Monoclinic HfCo2GeSi4 from first principles

This crystal was built from HfCo2PdSi4 (Pm; itself made from PdSi by substitution) by replacing Pd by Ge.

How was it computed?
We optimised the atoms and lattice with plane-wave PBE in VASP, keeping the symmetry. For comparison we relaxed it with the machine-learned potential SevenNet-0.

Computing times, on virtual CPUs of a shared server
Method | k-points | One run
PBE (VASP) | 7×13×6 | 1.7 min on 6 CPUs
r2SCAN (VASP) | 7×13×6 | 4.9 min on 6 CPUs
SevenNet-0 | n/a | under 1 s on 1 CPU
One run is the wall time to compute the 8-atom cell from scratch, at fixed geometry with those k-points, plus any analysis of its bands, orbitals and charges, which differs between methods.

The cell's proportions changed by 47% as it relaxed. The density of states is a broadened average over interpolated bands, and can be 20% or more from the value at the Fermi level itself. The properties listed below are for a state with no moment on Co.

What does the calculation predict?
Property | PBE | SevenNet-0
Formation energy (eV/atom) | −0.285 | −0.354
Volume per atom (Å³) | 14.85 | 14.94
Bulk modulus (GPa) | n/a | 123
Density of states at E_F (states/eV per atom) | 0.45 | n/a

It has no band gap in PBE.

What is known of its stability?
At 0 K, SevenNet-0 finds it unstable, with imaginary vibration in a supercell of 64 atoms (down to 38i cm⁻¹).

Where are the atoms?
The crystal is monoclinic, Pm (No. 6), with a = 5.992 Å, b = 3.609 Å, c = 6.216 Å, β = 117.9°. Its sites are Si 1a (0.664, 0, 0.079), 1b (0.370, 1/2, 0.726), 1a (0.183, 0, 0.411), 1b (0.832, 1/2, 0.627); Co 1a (0.592, 0, 0.663), 1b (0.947, 1/2, 0.336); Ge 1a (0.012, 0, 0.950); Hf 1b (0.400, 1/2, 0.207).